Relaxed structures: GeAs2Te4

In GeAs2Te4, one Ge atom in 4 was replaced by B or Tl. All runs used one cell of 28 atoms, in which the atoms and the lattice relaxed.

B substituting for Ge in GeAs2Te4 (R-3m), 1 in 4, relaxed in r2SCAN+rVV10 (VASP):
28
Lattice="-4.2285 -7.1554 0.0566 8.3111 0.0843 -0.0566 -4.2698 -2.4652 13.2707" pbc="T T T"
Ge 2.037 -3.541 0.221
Te -2.417 -6.112 1.544
Te 1.929 -5.988 1.731
Te -0.137 -2.41 1.731
Te 4.008 -2.403 1.808
As 0.068 -4.677 3.252
As 4.055 -4.67 3.603
As 2.067 -1.228 3.603
As 6.115 -1.186 3.837
Te 1.865 -3.64 5.052
Te -0.249 -7.202 5.199
Te -2.277 -3.69 5.199
Te -4.395 -7.254 5.316
Te 3.949 -2.437 7.94
Te -2.275 -6.03 8.139
Te 1.912 -5.971 8.16
Te -0.13 -2.434 8.16
As -2.125 -8.351 9.581
As -4.21 -4.739 9.581
As -6.214 -8.304 9.75
As 0.18 -4.613 9.806
Te 1.959 -3.586 11.547
Te -4.375 -7.243 11.55
Te -0.217 -7.368 11.675
Te -2.404 -3.579 11.675
B -7.614 -9.112 12.859
Ge -4.285 -9.531 13.258
Ge -6.312 -6.02 13.258

B substituting for Ge in GeAs2Te4 (R-3m), 1 in 4, relaxed in rev-vdW-DF2 (VASP):
28
Lattice="-4.235 -7.1855 0.0495 8.3403 0.0749 -0.0495 -4.2722 -2.4665 13.0462" pbc="T T T"
Ge 2.035 -3.568 0.205
Te -2.415 -6.137 1.563
Te 1.971 -6.028 1.742
Te -0.127 -2.394 1.742
Te 4.043 -2.408 1.804
As 0.051 -4.713 3.274
As 4.077 -4.711 3.604
As 2.066 -1.228 3.604
As 6.163 -1.185 3.79
Te 1.908 -3.641 5.097
Te -0.214 -7.195 5.198
Te -2.23 -3.702 5.198
Te -4.362 -7.261 5.317
Te 4.007 -2.43 7.713
Te -2.247 -6.04 7.911
Te 1.926 -6 7.899
Te -0.126 -2.447 7.899
As -2.155 -8.396 9.371
As -4.242 -4.782 9.371
As -6.288 -8.373 9.512
As 0.153 -4.655 9.59
Te -4.376 -7.269 11.303
Te 1.985 -3.597 11.329
Te -0.193 -7.396 11.44
Te -2.394 -3.583 11.44
B -7.652 -9.161 12.652
Ge -4.281 -9.577 13.043
Ge -6.327 -6.033 13.043

Tl substituting for Ge in GeAs2Te4 (R-3m), 1 in 4, relaxed in r2SCAN+rVV10 (VASP):
{"group": "C2", "cell": {"a": 14.284, "b": 8.273, "c": 14.163, "beta": 109.73}, "sites": [["As", "4c", 0.0744, 0.013, 0.7216], ["As", "4c", 0.0749, 0.5002, 0.7278], ["As", "4c", 0.1732, 0.747, 0.2627], ["As", "4c", 0.1812, 0.2532, 0.2929], ["Ge", "2a", 0, 0.5133, 0], ["Ge", "4c", 0.2443, 0.2506, 0.9801], ["Te", "4c", 0.0396, 0.7376, 0.8633], ["Te", "4c", 0.0402, 0.259, 0.8595], ["Te", "4c", 0.1172, 0.7519, 0.6046], ["Te", "4c", 0.1207, 0.2473, 0.6092], ["Te", "4c", 0.1309, 0.9975, 0.3914], ["Te", "4c", 0.1336, 0.5019, 0.3938], ["Te", "4c", 0.2109, 0.5009, 0.1333], ["Te", "4c", 0.2197, 0.9973, 0.1392], ["Tl", "2a", 0, 0.0031, 0]]}

Tl substituting for Ge in GeAs2Te4 (R-3m), 1 in 4, relaxed in rev-vdW-DF2 (VASP):
{"group": "C2", "cell": {"a": 14.4, "b": 8.317, "c": 13.981, "beta": 110.09}, "sites": [["As", "4c", 0.0744, 0.5018, 0.2239], ["As", "4c", 0.075, 0.0055, 0.2197], ["As", "4c", 0.1768, 0.7509, 0.7758], ["As", "4c", 0.1787, 0.2561, 0.7851], ["Ge", "2b", 0, 0.5057, 0.5], ["Ge", "4c", 0.2482, 0.2535, 0.4932], ["Te", "4c", 0.0399, 0.7396, 0.3598], ["Te", "4c", 0.04, 0.2612, 0.3586], ["Te", "4c", 0.1172, 0.7539, 0.1001], ["Te", "4c", 0.1182, 0.2478, 0.1009], ["Te", "4c", 0.1324, 0, 0.8968], ["Te", "4c", 0.1353, 0.502, 0.8998], ["Te", "4c", 0.2116, 0.5003, 0.6349], ["Te", "4c", 0.2208, 0.9996, 0.641], ["Tl", "2b", 0, 0.0026, 0.5]]}
